KCo3F7 (C2/c)

The starting structure is that of NaCu3F7 (C2/c), with Cu replaced by Co, and Na replaced by K.

Method
VASP relaxed the atoms and the lattice in PBE+U, with PBE PAW potentials (F, K_sv, Co), a 520 eV cutoff, Gaussian smearing of 0.05 eV, U = 3.32 eV on Co d and 4×4×4 k-points along the computed cell's own vectors. r2SCAN was run once at that geometry, with no U, from the same starting spins. The spins are collinear and spin–orbit coupling is left out, so no moment has an orbital part. An atom's moment is the part within a sphere round it, so the atoms' moments needn't add up to the cell's. In a test, such moments on V to Ni lay typically 0.2 to 0.4 μB from measured ordered moments.

Computing times, on virtual CPUs of a shared Intel Xeon server
Method | k-points | Work | Runs | Total CPU time
PBE+U (VASP) | 4×4×4 | 1 cell of 22 atoms, relaxed | 10 | 69 h
r2SCAN (VASP) | 4×4×4 | 1 cell of 22 atoms, fixed geometry | 1 | 7.6 h
A total includes any relaxation, mostly from another method's geometry, and further runs for band edges, spin states, other properties or references, whose cells and meshes can differ.

A machine-learned potential finds that the relaxed structure, once disturbed, distorts and gains about 20 meV per atom or more. The PBE+U formation energy is against the pure elements, each relaxed by the same method but with no U on Co. It includes the fitted corrections of Wang et al. (2021) that the Materials Project uses: −0.462 eV for each F and −1.638 eV for each Co. In a test on known compounds, such values lay typically 0.05 eV per atom from measured enthalpies, and over 0.18 in one case of ten. It doesn't show whether the crystal is stable against other compounds.

Results
Net spin moment of the 22-atom cell: PBE+U gives 18.00 μB, r2SCAN gives 18.00 μB
Formation energy: PBE+U gives −2.436 eV/atom
Volume: PBE+U gives 13.34 Å³ per atom

In PBE+U the state given has parallel spins, and a gap at the computed k-points. Its spins started with sizes of 4 μB on Co. The crystal was relaxed from a start with parallel spins. No other order was tried, so the true one is left open. The relaxation kept the symmetry of the atoms and their starting spins. Any distortions of under 0.02 Å were then averaged out.

Structure
The crystal is monoclinic (C2/c). Its 22-atom cell in fractional coordinates:
a, b, c = 7.563, 7.563, 7.13 Å; α, β, γ = 118.4°, 118.4°, 59.33°
F 0.9089 0.0911 0.25
F 0.0911 0.9089 0.75
F 0.3281 0.3072 0.0669
F 0.6928 0.6719 0.4331
F 0.6719 0.6928 0.9331
F 0.3072 0.3281 0.5669
F 0.3335 0.9359 0.1628
F 0.0641 0.6665 0.3372
F 0.0584 0.6598 0.8769
F 0.3402 0.9416 0.6231
F 0.9416 0.3402 0.1231
F 0.6598 0.0584 0.3769
F 0.9359 0.3335 0.6628
F 0.6665 0.0641 0.8372
K 0.5 0.5 0
K 0.5 0.5 0.5
Co 0.5 0 0.5
Co 0 0.5 0
Co 0 0 0.5
Co 0 0 0
Co 0 0.5 0.5
Co 0.5 0 0

Spin moments in μB, in the same order of atoms:
PBE+U: 0.07 0.07 0.05 0.05 0.05 0.05 0.07 0.07 0.07 0.07 0.07 0.07 0.07 0.07 0.00 0.00 2.81 2.81 2.80 2.80 2.81 2.81
r2SCAN: 0.08 0.08 0.07 0.07 0.07 0.07 0.08 0.08 0.09 0.09 0.09 0.09 0.08 0.08 0.00 0.00 2.78 2.78 2.77 2.77 2.78 2.78